Li6SbAs (P-3m1)

Li6SbAs was built from Li3Sb (P63/mmc) by making a 2 + 2 superlattice of Sb and As (0001) planes.

Method
We optimised the atoms and lattice with plane-wave PBEsol in VASP, keeping the symmetry. We then ran the hybrid HSE06 (VASP) on the result. For comparison we relaxed it with the machine-learned potential PET-OMAD-S.

Computing times, on virtual CPUs of a shared Intel Xeon server
Method | k-points | One run
PBEsol (VASP) | 6×6×2 | not given
r2SCAN (GPAW) | 6×6×2 | 3.9 min on 2 CPUs
HSE06 (VASP) | 3×3×1 | not given
LC-ωPBE (VASP) | 3×3×1 | not given
PET-OMAD-S | n/a | under 1 s on 1 CPU
One run is the wall time to compute the 16-atom cell from scratch, at fixed geometry with those k-points, plus any analysis of its bands, orbitals and charges, which differs between methods.

Spin-orbit coupling is left out of the properties listed below, though the crystal holds Sb.

Properties
Property | Method and value
Band gap (eV) | PBEsol gives 0.30, HSE06 gives 0.85
Formation energy (eV/atom) | PBEsol gives −0.663, PET-OMAD-S gives −0.668
Volume per atom (Å³) | PBEsol gives 17.52, PET-OMAD-S gives 17.53
Mean static permittivity | PBEsol gives 12.7

In PBEsol the gap is indirect; the valence edge is mainly Sb p; the conduction edge is mainly Li p. LC-ωPBE typically makes a semiconductor's gap 4.5 eV too wide. The hybrid LC-ωPBE in the program VASP disagrees on the band gap, giving 4.84 eV. BEEF-vdW in the program VASP has no result, as its relaxation didn't settle in 14 steps.

Stability
At 0 K, PBEsol finds it unstable, with imaginary vibration at the zone centre (down to 47i cm⁻¹), though r2SCAN in the program GPAW finds no imaginary vibration at the zone centre.

Structure
The crystal is trigonal, P-3m1 (No. 164), with a = 4.499 Å, c = 15.992 Å. Its sites are Li 2c (0, 0, 0.1220), 2c (0, 0, 0.3718), 2d (1/3, 2/3, 0.0391), 2d (2/3, 1/3, 0.4538), 2d (1/3, 2/3, 0.1988), 2d (2/3, 1/3, 0.2845); As 2d (2/3, 1/3, 0.1215); Sb 2d (1/3, 2/3, 0.3713).